Relaxed structures: MoSTe

One point defect at a time was put into strained MoSTe: S vacancy; Mo-on-Te antisite; Te-on-Mo antisite. The perfect cell has 24 atoms. Its lattice was held, and the atoms relaxed.

MoSTe (P-3m1), under +3% of biaxial strain in the (0001) plane (on the ordered crystal's own axes), relaxed in rev-vdW-DF2 (VASP):
{"group": "P-3m1", "cell": {"a": 3.418, "c": 13.13}, "sites": [["Mo", "2d", "1/3", "2/3", 0.775], ["S", "2d", "1/3", "2/3", 0.1141], ["Te", "2d", "1/3", "2/3", 0.3684]]}

A neutral S vacancy in MoSTe (P-3m1), under +3% of biaxial strain in the (0001) plane (on the ordered crystal's own axes), 24-atom cell, spin-polarized, relaxed in rev-vdW-DF2 (VASP):
{"group": "P3m1", "cell": {"a": 6.837, "c": 13.13}, "sites": [["Mo", "1a", 0, 0, 0.7767], ["Mo", "1b", "1/3", "2/3", 0.2245], ["Mo", "3d", 0.3387, 0.1693, 0.2229], ["Mo", "3d", 0.5001, 0.0001, 0.7765], ["S", "1b", "1/3", "2/3", 0.8875], ["S", "3d", 0.0025, 0.5012, 0.1149], ["S", "3d", 0.3334, 0.1667, 0.8874], ["Te", "1a", 0, 0, 0.3591], ["Te", "1b", "1/3", "2/3", 0.6333], ["Te", "3d", 0.333, 0.1665, 0.6329], ["Te", "3d", 0.5017, 0.0035, 0.3675]]}

A neutral Mo-on-Te antisite in MoSTe (P-3m1), under +3% of biaxial strain in the (0001) plane (on the ordered crystal's own axes), 24-atom cell, spin-polarized, relaxed in rev-vdW-DF2 (VASP):
{"group": "P3m1", "cell": {"a": 6.837, "c": 13.13}, "sites": [["Mo", "1a", 0, 0, 0.2252], ["Mo", "1a", 0, 0, 0.6356], ["Mo", "1c", "2/3", "1/3", 0.7728], ["Mo", "3d", 0.1587, 0.3175, 0.7737], ["Mo", "3d", 0.5002, 0.0005, 0.2271], ["S", "1a", 0, 0, 0.8907], ["S", "1c", "2/3", "1/3", 0.1158], ["S", "3d", 0.1673, 0.3345, 0.1157], ["S", "3d", 0.5009, 0.0018, 0.8816], ["Te", "1c", "2/3", "1/3", 0.3706], ["Te", "3d", 0.1652, 0.3304, 0.3702], ["Te", "3d", 0.5011, 0.0022, 0.6281]]}

A neutral Te-on-Mo antisite in MoSTe (P-3m1), under +3% of biaxial strain in the (0001) plane (on the ordered crystal's own axes), 24-atom cell, spin-polarized, relaxed in rev-vdW-DF2 (VASP):
{"group": "P3m1", "cell": {"a": 6.837, "c": 13.13}, "sites": [["Mo", "1c", "2/3", "1/3", 0.7767], ["Mo", "3d", 0.0013, 0.5007, 0.2281], ["Mo", "3d", 0.1669, 0.3337, 0.7772], ["S", "1a", 0, 0, 0.8877], ["S", "1c", "2/3", "1/3", 0.1215], ["S", "3d", 0.1896, 0.3792, 0.103], ["S", "3d", 0.5006, 0.0011, 0.8871], ["Te", "1a", 0, 0, 0.1843], ["Te", "1a", 0, 0, 0.634], ["Te", "1c", "2/3", "1/3", 0.3709], ["Te", "3d", 0, 0.5, 0.6333], ["Te", "3d", 0.1724, 0.3448, 0.3796]]}
